Relaxed structures: Pb3Zn3Te5Se

In Pb3Zn3Te5Se, every Pb atom was replaced by Mg, Cd or Sn. Each began in the structure of Pb3Zn3Te5Se, and the atoms and the lattice relaxed within its symmetry.

Pb3Zn3Te5Se (Cm), relaxed in r2SCAN+rVV10 (our DFT code):
{"group": "Cm", "cell": {"a": 7.364, "b": 12.754, "c": 8.807, "beta": 106.1}, "sites": [["Pb", "2a", 0.3265, 0, 0.9691], ["Pb", "4b", 0.3218, 0.3352, 0.9717], ["Se", "2a", 0.0233, 0.5, 0.5682], ["Te", "2a", 0.2223, 0.5, 0.1736], ["Te", "4b", 0.0199, 0.1669, 0.5585], ["Te", "4b", 0.2223, 0.1659, 0.166], ["Zn", "2a", 0.2243, 0, 0.6245], ["Zn", "4b", 0.2013, 0.3414, 0.6265]]}

Pb3Zn3Te5Se (Cm), relaxed in vdW-DF2 (VASP):
{"group": "Cm", "cell": {"a": 7.721, "b": 13.372, "c": 9.387, "beta": 105.84}, "sites": [["Pb", "2a", 0.3273, 0, 0.977], ["Pb", "4b", 0.3252, 0.3342, 0.9788], ["Se", "2a", 0.0249, 0.5, 0.5734], ["Te", "2a", 0.2213, 0.5, 0.1694], ["Te", "4b", 0.0183, 0.1668, 0.5539], ["Te", "4b", 0.2221, 0.1661, 0.166], ["Zn", "2a", 0.2209, 0, 0.6206], ["Zn", "4b", 0.2007, 0.3403, 0.6215]]}

Pb3Zn3Te5Se (Cm), relaxed in LDA (CP2K):
{"group": "Cm", "cell": {"a": 7.253, "b": 12.561, "c": 8.556, "beta": 106.33}, "sites": [["Pb", "2a", 0.3266, 0, 0.9697], ["Pb", "4b", 0.322, 0.3352, 0.9721], ["Se", "2a", 0.0198, 0.5, 0.5571], ["Te", "2a", 0.2235, 0.5, 0.1763], ["Te", "4b", 0.0172, 0.167, 0.5505], ["Te", "4b", 0.223, 0.1661, 0.1686], ["Zn", "2a", 0.227, 0, 0.6302], ["Zn", "4b", 0.2029, 0.3417, 0.6325]]}

Mg3Zn3Te5Se (Cm), relaxed in r2SCAN+rVV10 (our DFT code):
{"group": "Cm", "cell": {"a": 7.421, "b": 11.929, "c": 8.365, "beta": 109.66}, "sites": [["Mg", "2a", 0.3575, 0, 0.1927], ["Mg", "4b", 0.2589, 0.2962, 0.9757], ["Se", "2a", 0.0813, 0.5, 0.4981], ["Te", "2a", 0.0784, 0.5, 0.9735], ["Te", "4b", 0.1105, 0.173, 0.665], ["Te", "4b", 0.1302, 0.184, 0.2014], ["Zn", "2a", 0.3411, 0, 0.6601], ["Zn", "4b", 0.2347, 0.3148, 0.4861]]}

Mg3Zn3Te5Se (Cm), relaxed in rVV10 (our DFT code):
{"group": "Cm", "cell": {"a": 7.56, "b": 12.142, "c": 8.478, "beta": 110.02}, "sites": [["Mg", "2a", 0.3552, 0, 0.1923], ["Mg", "4b", 0.2565, 0.2971, 0.9765], ["Se", "2a", 0.0811, 0.5, 0.4968], ["Te", "2a", 0.0802, 0.5, 0.9778], ["Te", "4b", 0.1128, 0.1735, 0.6655], ["Te", "4b", 0.1287, 0.1832, 0.1977], ["Zn", "2a", 0.3427, 0, 0.6629], ["Zn", "4b", 0.2358, 0.3145, 0.4858]]}

Cd3Zn3Te5Se (Cm), relaxed in r2SCAN+rVV10 (our DFT code):
{"group": "Cm", "cell": {"a": 7.46, "b": 11.985, "c": 8.476, "beta": 110.28}, "sites": [["Cd", "2a", 0.3099, 0, 0.8163], ["Cd", "4b", 0.4171, 0.2889, 0.0274], ["Se", "2a", 0.0792, 0, 0.4956], ["Te", "2a", 0.0881, 0, 0.0288], ["Te", "4b", 0.0428, 0.3178, 0.7912], ["Te", "4b", 0.0501, 0.3272, 0.3394], ["Zn", "2a", 0.3193, 0, 0.34], ["Zn", "4b", 0.4283, 0.3168, 0.5113]]}

Cd3Zn3Te5Se (Cm), relaxed in rVV10 (our DFT code):
{"group": "Cm", "cell": {"a": 7.607, "b": 12.233, "c": 8.614, "beta": 110.25}, "sites": [["Cd", "2a", 0.3547, 0, 0.1826], ["Cd", "4b", 0.2477, 0.2885, 0.9733], ["Se", "2a", 0.0875, 0.5, 0.5027], ["Te", "2a", 0.08, 0.5, 0.972], ["Te", "4b", 0.1183, 0.173, 0.6596], ["Te", "4b", 0.122, 0.1814, 0.208], ["Zn", "2a", 0.3483, 0, 0.6623], ["Zn", "4b", 0.2402, 0.3174, 0.4896]]}

Cd3Zn3Te5Se (Cm), relaxed in vdW-DF2 (VASP):
{"group": "Cm", "cell": {"a": 7.914, "b": 12.66, "c": 8.878, "beta": 110.69}, "sites": [["Cd", "2a", 0.3497, 0, 0.1854], ["Cd", "4b", 0.2508, 0.2941, 0.975], ["Se", "2a", 0.0876, 0.5, 0.5013], ["Te", "2a", 0.0752, 0.5, 0.9723], ["Te", "4b", 0.1189, 0.1764, 0.657], ["Te", "4b", 0.1266, 0.1837, 0.2003], ["Zn", "2a", 0.3385, 0, 0.67], ["Zn", "4b", 0.2416, 0.3202, 0.4936]]}

Cd3Zn3Te5Se (Cm), relaxed in LDA (CP2K):
{"group": "Cm", "cell": {"a": 7.379, "b": 11.862, "c": 8.4, "beta": 110.32}, "sites": [["Cd", "2a", 0.3574, 0, 0.1838], ["Cd", "4b", 0.2471, 0.2875, 0.9735], ["Se", "2a", 0.0874, 0.5, 0.5041], ["Te", "2a", 0.0781, 0.5, 0.9701], ["Te", "4b", 0.1187, 0.1734, 0.6594], ["Te", "4b", 0.122, 0.1816, 0.2105], ["Zn", "2a", 0.3477, 0, 0.6592], ["Zn", "4b", 0.2403, 0.3177, 0.4884]]}

Sn3Zn3Te5Se (Cm), relaxed in rVV10 (our DFT code):
{"group": "Cm", "cell": {"a": 7.398, "b": 12.813, "c": 8.716, "beta": 106.33}, "sites": [["Se", "2a", 0.149, 0, 0.4491], ["Sn", "2a", 0.3385, 0, 0.0285], ["Sn", "4b", 0.3447, 0.3357, 0.0262], ["Te", "2a", 0.4436, 0.5, 0.8247], ["Te", "4b", 0.1504, 0.333, 0.4525], ["Te", "4b", 0.4447, 0.1661, 0.8343], ["Zn", "2a", 0.4378, 0, 0.365], ["Zn", "4b", 0.4623, 0.3419, 0.363]]}

Sn3Zn3Te5Se (Cm), relaxed in vdW-DF2 (VASP):
{"group": "Cm", "cell": {"a": 7.62, "b": 13.198, "c": 9.229, "beta": 105.88}, "sites": [["Se", "2a", 0.144, 0, 0.4335], ["Sn", "2a", 0.3396, 0, 0.0261], ["Sn", "4b", 0.3432, 0.3347, 0.0248], ["Te", "2a", 0.4471, 0.5, 0.8362], ["Te", "4b", 0.1486, 0.3332, 0.4473], ["Te", "4b", 0.4472, 0.1662, 0.8414], ["Zn", "2a", 0.4406, 0, 0.3657], ["Zn", "4b", 0.4619, 0.3406, 0.3654]]}

Sn3Zn3Te5Se (Cm), relaxed in LDA (CP2K):
{"group": "Cm", "cell": {"a": 7.172, "b": 12.421, "c": 8.443, "beta": 106.35}, "sites": [["Se", "2a", 0.1497, 0, 0.4517], ["Sn", "2a", 0.3389, 0, 0.0313], ["Sn", "4b", 0.3459, 0.336, 0.0289], ["Te", "2a", 0.4433, 0.5, 0.8241], ["Te", "4b", 0.1507, 0.3329, 0.4534], ["Te", "4b", 0.445, 0.1662, 0.8348], ["Zn", "2a", 0.4353, 0, 0.3609], ["Zn", "4b", 0.4613, 0.3425, 0.3585]]}

Cd3Zn3Te5Se (Cm), held on the lattice of Pb3Zn3Te5Se, relaxed in r2SCAN+rVV10 (our DFT code):
{"group": "Cm", "cell": {"a": 7.365, "b": 12.754, "c": 8.808, "beta": 106.1}, "sites": [["Cd", "2a", 0.0453, 0.5, 0.1415], ["Cd", "4b", 0.0065, 0.1665, 0.0116], ["Se", "2a", 0.3646, 0, 0.5647], ["Te", "2a", 0.2653, 0.5, 0.9465], ["Te", "4b", 0.3837, 0.1823, 0.1946], ["Te", "4b", 0.3936, 0.3267, 0.6412], ["Zn", "2a", 0.0571, 0, 0.5924], ["Zn", "4b", 0.0135, 0.3378, 0.5204]]}

Cd3Zn3Te5Se (Cm), held on the lattice of Pb3Zn3Te5Se, relaxed in rVV10 (our DFT code):
{"group": "Cm", "cell": {"a": 7.502, "b": 12.993, "c": 8.839, "beta": 106.35}, "sites": [["Cd", "2a", 0.1233, 0, 0.8645], ["Cd", "4b", 0.1581, 0.335, 0.9872], ["Se", "2a", 0.2954, 0, 0.4154], ["Te", "2a", 0.3997, 0.5, 0.0575], ["Te", "4b", 0.2749, 0.3268, 0.3602], ["Te", "4b", 0.2813, 0.1817, 0.8066], ["Zn", "2a", 0.1145, 0.5, 0.4157], ["Zn", "4b", 0.1559, 0.1612, 0.479]]}

Cd3Zn3Te5Se (Cm), held on the lattice of Pb3Zn3Te5Se, relaxed in vdW-DF2 (VASP):
{"group": "Cm", "cell": {"a": 7.721, "b": 13.373, "c": 9.393, "beta": 105.83}, "sites": [["Cd", "2a", 0.1347, 0, 0.9158], ["Cd", "4b", 0.16, 0.3418, 0.9286], ["Se", "2a", 0.2925, 0, 0.409], ["Te", "2a", 0.3764, 0.5, 0.074], ["Te", "4b", 0.2782, 0.1683, 0.8023], ["Te", "4b", 0.2827, 0.3294, 0.3844], ["Zn", "2a", 0.121, 0.5, 0.4354], ["Zn", "4b", 0.1534, 0.1596, 0.4773]]}

Cd3Zn3Te5Se (Cm), held on the lattice of Pb3Zn3Te5Se, relaxed in LDA (CP2K):
{"group": "Cm", "cell": {"a": 7.254, "b": 12.563, "c": 8.554, "beta": 106.33}, "sites": [["Cd", "2a", 0.0427, 0.5, 0.1405], ["Cd", "4b", 0.0047, 0.165, 0.0096], ["Se", "2a", 0.3696, 0, 0.5736], ["Te", "2a", 0.257, 0.5, 0.9371], ["Te", "4b", 0.3831, 0.1835, 0.1958], ["Te", "4b", 0.3962, 0.3257, 0.6436], ["Zn", "2a", 0.0563, 0, 0.5905], ["Zn", "4b", 0.0166, 0.3386, 0.5204]]}
